Relaxed structures: CaAl2

Hydrostatic pressure was applied to CaAl2. The atoms and the lattice relaxed at each pressure.

CaAl2 (Fd-3m), at 0.5 GPa, relaxed in PBEsol (VASP):
{"group": "Fd-3m", "origin": 2, "cell": {"a": 7.922}, "sites": [["Al", "16d", 0, 0, 0.5], ["Ca", "8a", 0.125, 0.125, 0.125]]}

CaAl2 (Fd-3m), at 0.5 GPa, relaxed in vdW-DF-cx (SIESTA):
{"group": "Fd-3m", "origin": 2, "cell": {"a": 7.945}, "sites": [["Al", "16d", 0, 0, 0.5], ["Ca", "8a", 0.125, 0.125, 0.125]]}

CaAl2 (Fd-3m), at 1 GPa, relaxed in PBEsol (VASP):
{"group": "Fd-3m", "origin": 2, "cell": {"a": 7.901}, "sites": [["Al", "16d", 0, 0, 0.5], ["Ca", "8a", 0.125, 0.125, 0.125]]}

CaAl2 (Fd-3m), at 1 GPa, relaxed in vdW-DF-cx (SIESTA):
{"group": "Fd-3m", "origin": 2, "cell": {"a": 7.924}, "sites": [["Al", "16d", 0, 0, 0.5], ["Ca", "8a", 0.125, 0.125, 0.125]]}

CaAl2 (Fd-3m), at 1.5 GPa, relaxed in PBEsol (VASP):
{"group": "Fd-3m", "origin": 2, "cell": {"a": 7.88}, "sites": [["Al", "16d", 0, 0, 0.5], ["Ca", "8a", 0.125, 0.125, 0.125]]}

CaAl2 (Fd-3m), at 1.5 GPa, relaxed in vdW-DF-cx (SIESTA):
{"group": "Fd-3m", "origin": 2, "cell": {"a": 7.903}, "sites": [["Al", "16d", 0, 0, 0.5], ["Ca", "8a", 0.125, 0.125, 0.125]]}

CaAl2 (Fd-3m), at 2 GPa, relaxed in PBEsol (VASP):
{"group": "Fd-3m", "origin": 2, "cell": {"a": 7.861}, "sites": [["Al", "16d", 0, 0, 0.5], ["Ca", "8a", 0.125, 0.125, 0.125]]}

CaAl2 (Fd-3m), at 2 GPa, relaxed in vdW-DF-cx (SIESTA):
{"group": "Fd-3m", "origin": 2, "cell": {"a": 7.884}, "sites": [["Al", "16d", 0, 0, 0.5], ["Ca", "8a", 0.125, 0.125, 0.125]]}
